Relaxed structures: LaBiO2Se

In LaBiO2Se, a fraction x of the Se atoms was replaced by Te. Every composition used one cell of 10 atoms with 2 of these sites, and the atoms and the lattice relaxed.

LaBiO2Se (P21/m), relaxed in HSE06 (VASP):
{"group": "P2_1/m", "cell": {"a": 6.83, "b": 4.094, "c": 7.855, "beta": 106.81}, "sites": [["Bi", "2e", 0.1866, 0.75, 0.9319], ["La", "2e", 0.1883, 0.75, 0.4156], ["O", "2e", 0.0067, 0.75, 0.634], ["O", "2e", 0.021, 0.25, 0.8895], ["Se", "2e", 0.4418, 0.25, 0.2468]]}

LaBiO2Se (P21/m), relaxed in PBEsol (VASP):
{"group": "P2_1/m", "cell": {"a": 6.773, "b": 4.071, "c": 7.835, "beta": 107.11}, "sites": [["Bi", "2e", 0.1937, 0.75, 0.9364], ["La", "2e", 0.1864, 0.75, 0.416], ["O", "2e", 0.0046, 0.75, 0.6306], ["O", "2e", 0.0209, 0.25, 0.8867], ["Se", "2e", 0.4408, 0.25, 0.2419]]}

LaBiO2Se (P21/m), relaxed in r2SCAN (VASP):
{"group": "P2_1/m", "cell": {"a": 6.84, "b": 4.105, "c": 7.881, "beta": 106.76}, "sites": [["Bi", "2e", 0.1884, 0.75, 0.932], ["La", "2e", 0.1881, 0.75, 0.4154], ["O", "2e", 0.0063, 0.75, 0.6331], ["O", "2e", 0.0211, 0.25, 0.8885], ["Se", "2e", 0.4425, 0.25, 0.246]]}

La2Bi2O4TeSe (Pm), relaxed in PBEsol (VASP):
{"group": "Pm", "cell": {"a": 6.943, "b": 4.105, "c": 7.934, "beta": 107.03}, "sites": [["Bi", "1a", 0.8075, 0, 0.0652], ["Bi", "1b", 0.1836, 0.5, 0.9384], ["La", "1a", 0.8258, 0, 0.5805], ["La", "1b", 0.1815, 0.5, 0.4093], ["O", "1a", 0.0016, 0, 0.3709], ["O", "1a", 0.0155, 0, 0.8853], ["O", "1b", 0.0055, 0.5, 0.6269], ["O", "1b", 0.9795, 0.5, 0.1155], ["Se", "1a", 0.4416, 0, 0.2414], ["Te", "1b", 0.5579, 0.5, 0.7666]]}

La2Bi2O4TeSe (Pm), relaxed in r2SCAN (VASP):
{"group": "Pm", "cell": {"a": 7.022, "b": 4.141, "c": 7.978, "beta": 106.81}, "sites": [["Bi", "1a", 0.812, 0, 0.0672], ["Bi", "1b", 0.1774, 0.5, 0.9329], ["La", "1a", 0.8242, 0, 0.5793], ["La", "1b", 0.1831, 0.5, 0.4082], ["O", "1a", 0.0006, 0, 0.369], ["O", "1a", 0.0154, 0, 0.8867], ["O", "1b", 0.0062, 0.5, 0.6296], ["O", "1b", 0.9802, 0.5, 0.1136], ["Se", "1a", 0.4437, 0, 0.2472], ["Te", "1b", 0.5572, 0.5, 0.7664]]}

LaBiO2Te (P21/m), relaxed in r2SCAN (VASP):
{"group": "P2_1/m", "cell": {"a": 7.249, "b": 4.171, "c": 8.088, "beta": 107.66}, "sites": [["Bi", "2e", 0.1814, 0.75, 0.9429], ["La", "2e", 0.1669, 0.75, 0.4143], ["O", "2e", 0.0001, 0.25, 0.3741], ["O", "2e", 0.0135, 0.25, 0.8865], ["Te", "2e", 0.4412, 0.25, 0.2335]]}
